Ta2Nb5WC2N6 (I4mm)

Ta2Nb5WC2N6 was modelled from TaNb3CN3 (P4mm; itself made from NbN by substitution) by replacing 16.7% of the Nb by W in an ordered pattern.

Structure relaxed by LDA in the program VASP. Relaxed separately: the machine-learned potential PET-OMAD-S.

Computing times, on virtual CPUs of a shared server
Method | k-points | One run
LDA (VASP) | 8×8×8 | 3.3 min on 4 CPUs
revTPSS (VASP) | 8×8×8 | 7.9 min on 4 CPUs
PET-OMAD-S | n/a | under 1 s on 1 CPU
One run is the wall time to compute the 16-atom cell from scratch, at fixed geometry with those k-points, plus any analysis of its bands, orbitals and charges, which differs between methods.

A machine-learned potential finds that this structure, once disturbed, distorts and gains at least 11 meV per atom. The density of states is a broadened average over interpolated bands, and can be 20% or more from the value at the Fermi level itself. The formation energy's elemental references include diamond-cubic C.

data_Ta2Nb5WC2N6
_symmetry_space_group_name_H-M 'I4mm'
_symmetry_Int_Tables_number 107
_cell_length_a 4.334
_cell_length_b 4.334
_cell_length_c 17.742
_cell_angle_alpha 90
_cell_angle_beta 90
_cell_angle_gamma 90
loop_
_atom_site_label
_atom_site_fract_x
_atom_site_fract_y
_atom_site_fract_z
C1 0 0 0.7576
C2 0 0 0.2528
N1 0 0 0.5068
N2 0 0 0.0066
N3 0 0.5 0.3697
N4 0 0.5 0.12
W1 0 0 0.8806
Nb1 0 0 0.3767
Nb2 0 0.5 0.2464
Nb3 0 0.5 0.4919
Ta1 0 0 0.6321
Ta2 0 0 0.1307

Property | LDA | PET-OMAD-S
Formation energy (eV/atom) | −1.076 | −0.918
Volume per atom (Å³) | 10.41 | 10.55
Density of states within 0.4 eV of E_F (states/eV per atom) | 0.42 | n/a

It has no band gap in LDA.

At 0 K, PET-OMAD-S finds it unstable, with imaginary vibration at the zone centre (down to 152i cm⁻¹).